ScSb5Te9 (P3m1)

This crystal was modelled from InSb5Te9 (P3m1; itself made from Sb2Te3 by substitution) by replacing In by Sc.

Method
Our DFT code relaxed the cell in r2SCAN+D3(BJ), with our DFT code's soft PAW datasets, plane waves to 500 eV, Gaussian smearing of 0.1 eV. That geometry also served for the hybrid HSE06+D3(BJ) (VASP). A copy was also relaxed with rVV10 (our DFT code).

Computing times, on virtual CPUs of a shared AMD EPYC server
Method | k-points | One run
r2SCAN+D3(BJ) (our DFT code) | 9×9×1 | 1.7 min on 2 CPUs
rVV10 (our DFT code) | 9×9×1 | 58 s on 2 CPUs
r2SCAN (VASP) | 9×9×1 | not given
HSEsol (our DFT code) | 5×5×1 | 66 s on 4 CPUs
HSE06+D3(BJ) (VASP) | 5×5×1 | not given
One run is the wall time to compute the 15-atom cell from scratch, at fixed geometry with those k-points, plus any analysis of its bands, orbitals and charges, which differs between methods.

Spin-orbit coupling is left out of the properties listed below, though the crystal holds Sb and Te.

Structure
Trigonal, P3m1 (No. 156), with a = 4.254 Å, c = 30.877 Å
Sc 1a (0, 0, 0.3970)
Sb 1a (0, 0, 0.6010), 1c (2/3, 1/3, 0.9359), 1c (2/3, 1/3, 0.7298), 1b (1/3, 2/3, 0.2711), 1b (1/3, 2/3, 0.0645)
Te 1a (0, 0, 0.7855), 1a (0, 0, 0.2173), 1a (0, 0, 0.0011), 1c (2/3, 1/3, 0.1200), 1c (2/3, 1/3, 0.5463), 1c (2/3, 1/3, 0.3386), 1b (1/3, 2/3, 0.4446), 1b (1/3, 2/3, 0.8808), 1b (1/3, 2/3, 0.6664)

Sc has 6 Te at 2.86 to 3.05 Å; Sb has 6 Te at 2.97 to 3.22 Å.

Properties
Property | r2SCAN+D3(BJ) | HSE06+D3(BJ) | rVV10
Band gap (eV) | 0.42 | 0.57 | 0.22
Formation energy (eV/atom) | −0.343 | n/a | −0.289
Volume per atom (Å³) | 32.27 | n/a | 33.61
Bulk modulus (GPa) | 31 | n/a | 34
Harmonic-mean electron mass (m_e) | 0.189 | n/a | n/a
Harmonic-mean hole mass (m_e) | 0.15 | n/a | n/a

In r2SCAN+D3(BJ) the valence edge is mainly Te p; the conduction edge is mainly Sb p and Te p.

Stability
At 0 K, rVV10 finds no imaginary vibration at the zone centre.